Trigonal CaZrPd4Bi2 from first principles

The starting structure is that of YPd2Bi (Fm-3m), with Y replaced by equal parts of Ca and Zr in one ordered arrangement.

We optimised the atoms and lattice with plane-wave PBEsol in VASP, keeping the symmetry. For comparison we relaxed it with the machine-learned potential PET-MAD-S 1.6.

Computing times, on virtual CPUs of a shared server
Method | k-points | One run
PBEsol (VASP) | 9×9×9 | 4.1 min on 2 CPUs
LAK (VASP) | 9×9×9 | 4 min on 8 CPUs
PET-MAD-S 1.6 | n/a | under 1 s on 1 CPU
One run is the wall time to compute the 8-atom cell from scratch, at fixed geometry with those k-points, plus any analysis of its bands, orbitals and charges, which differs between methods.

A machine-learned potential finds that this structure, once disturbed, distorts and gains at least 12 meV per atom. The density of states is a broadened average over interpolated bands, and can be 20% or more from the value at the Fermi level itself. The k-mesh alone can make changes of about 3% in the density of states, so its trend here is hardly resolved.

Formation energy (eV/atom): PBEsol gives −0.605, PET-MAD-S 1.6 gives −0.617
Volume per atom (Å³): PBEsol gives 19.69, PET-MAD-S 1.6 gives 20.60
Density of states at E_F (states/eV per atom): PBEsol gives 0.25

It has no band gap in PBEsol.

At 0 K, PET-MAD-S 1.6 finds it unstable, with imaginary vibration at the zone centre (down to 30i cm⁻¹).

data_CaZrPd4Bi2
_symmetry_space_group_name_H-M 'R-3m'
_symmetry_Int_Tables_number 166
_cell_length_a 4.768
_cell_length_b 4.768
_cell_length_c 24.004
_cell_angle_alpha 90
_cell_angle_beta 90
_cell_angle_gamma 120
loop_
_atom_site_label
_atom_site_fract_x
_atom_site_fract_y
_atom_site_fract_z
Ca1 0 0 0.5
Zr1 0 0 0
Pd1 0 0 0.3638
Pd2 0 0 0.1111
Bi1 0 0 0.2466